Crystal record: Ti5S4Se6 (Cm)

This crystal was built from Hf5S4Se6 (C2/m; itself made from HfSe2 by substitution) by replacing Hf by Ti, then rearranging the S and Se atoms into a pattern of space group Cm.

We optimised the atoms and lattice with plane-wave r2SCAN+D3(BJ) in VASP, keeping the symmetry. For comparison we relaxed it with rev-vdW-DF2 (VASP).

Computing times, on virtual CPUs of a shared Intel Xeon server
Method | k-points | One run
r2SCAN+D3(BJ) (VASP) | 9×9×2 | not given
r2SCAN+D3(BJ) (GPAW) | 9×9×2 | 16 min on 8 CPUs
rev-vdW-DF2 (VASP) | 9×9×2 | not given
TM (VASP) | 9×9×2 | not given
rSCAN (VASP) | 9×9×2 | not given
One run is the wall time to compute the 15-atom cell from scratch, at fixed geometry with those k-points, plus any analysis of its bands, orbitals and charges, which differs between methods.

The formation energy's elemental references include the S8 molecule. The density of states is a broadened average over interpolated bands, and can be 20% or more from the value at the Fermi level itself.

data_Ti5S4Se6
_symmetry_space_group_name_H-M 'Cm'
_symmetry_Int_Tables_number 8
_cell_length_a 13.282
_cell_length_b 3.479
_cell_length_c 13.483
_cell_angle_alpha 90
_cell_angle_beta 90.48
_cell_angle_gamma 90
loop_
_atom_site_label
_atom_site_fract_x
_atom_site_fract_y
_atom_site_fract_z
S1 0.4473 0 0.8904
S2 0.365 0 0.5171
Se1 0.6342 0 0.4885
S3 0.5662 0 0.1146
Se2 0.8355 0 0.085
Se3 0.1781 0 0.9222
Se4 0.779 0 0.7232
S4 0.0473 0 0.6925
Se5 0.9768 0 0.3221
Se6 0.2369 0 0.2855
Ti1 0.0072 0 0.0029
Ti2 0.603 0 0.8031
Ti3 0.2073 0 0.6058
Ti4 0.8066 0 0.407
Ti5 0.4091 0 0.2018

Formation energy (eV/atom): r2SCAN+D3(BJ) gives −1.414, rev-vdW-DF2 gives −1.281
Volume per atom (Å³): r2SCAN+D3(BJ) gives 20.77, rev-vdW-DF2 gives 20.44
Density of states within 0.4 eV of E_F (states/eV per atom): r2SCAN+D3(BJ) gives 0.26, rev-vdW-DF2 gives 0.34

It has no band gap in r2SCAN+D3(BJ), and the states at the Fermi level are mainly Ti d. The tight-binding model GFN1-xTB has no result, as it relaxes the crystal to another structure.

A sample of this composition has been made, with a cell that fits P-3m1 (Singh et al., 2024).

In r2SCAN+D3(BJ) another ordering, of space group Cm, lies 3 meV/atom lower.